La4O2TeS3 (Cm)

La4O2TeS3 was modelled from La2OSe2 (Ibam) by replacing Se by S, then replacing 25% of the S by Te in an ordered pattern.

Method
r2SCAN: meta-GGA DFT (our DFT code), gave the structure
G0W0@r2SCAN: many-body GW (VASP), at the r2SCAN geometry
PBEsol: plane-wave DFT (our DFT code), relaxed for itself

Computing times, on virtual CPUs of a shared AMD EPYC server
Method | k-points | One run
r2SCAN (our DFT code) | 5×5×5 | 2.3 min on 1 CPU
PBEsol (our DFT code) | 5×5×5 | 83 s on 1 CPU
r2SCAN+D3(BJ) (our DFT code) | 5×5×5 | 80 s on 1 CPU
HSE06 (our DFT code) | 3×3×3 | 80 s on 1 CPU
G0W0@r2SCAN (VASP) | 3×3×3 | not given
evGW0@r2SCAN (VASP) | 2×2×2 | not given
One run is the wall time to compute the 10-atom cell from scratch, at fixed geometry with those k-points, plus any analysis of its bands, orbitals and charges, which differs between methods.

The G0W0@r2SCAN k-mesh misses a band edge, which was reached by a step of 0.28 eV along the r2SCAN bands. Spin-orbit coupling is left out of the properties listed below, though the crystal holds Te. The formation energy's elemental references include the S8 molecule.

Structure
The crystal is monoclinic (Cm). Its primitive cell in extended XYZ format, in Å:
10
Lattice="-3.3906 5.9879 3.0244 3.3906 -5.9879 3.0244 3.307 5.9416 -3.0244" pbc="T T T"
O 0.006 0.037 4.542
O 0.006 0.037 1.506
Te 0.995 4.172 3.024
S 2.292 1.73 0
S 1.044 7.647 0
S 2.227 -1.73 3.024
La 1.554 1.095 3.024
La 1.938 4.732 0
La -2.174 4.695 3.024
La 5.34 1.351 0

Properties
Property | r2SCAN | G0W0@r2SCAN | PBEsol
Band gap (eV) | 1.27 | 1.85 | 0.77
Formation energy (eV/atom) | −2.836 | n/a | −2.558
Volume per atom (Å³) | 24.16 | n/a | 23.17
Mean static permittivity | 24.4 | n/a | n/a

In r2SCAN the gap is indirect; the valence edge is mainly S p and Te p; the conduction edge is mainly La d. The self-consistent evGW0@r2SCAN in the program VASP gives a band gap of 1.94 eV. LDA in the program GPAW has no result, as it didn't converge within the allowed steps.

Stability
At 0 K, r2SCAN finds no imaginary vibration at the zone centre. Its r2SCAN energy of mixing from La2OS2 and La2OTe2 in the Ibam structure is +44 meV/atom.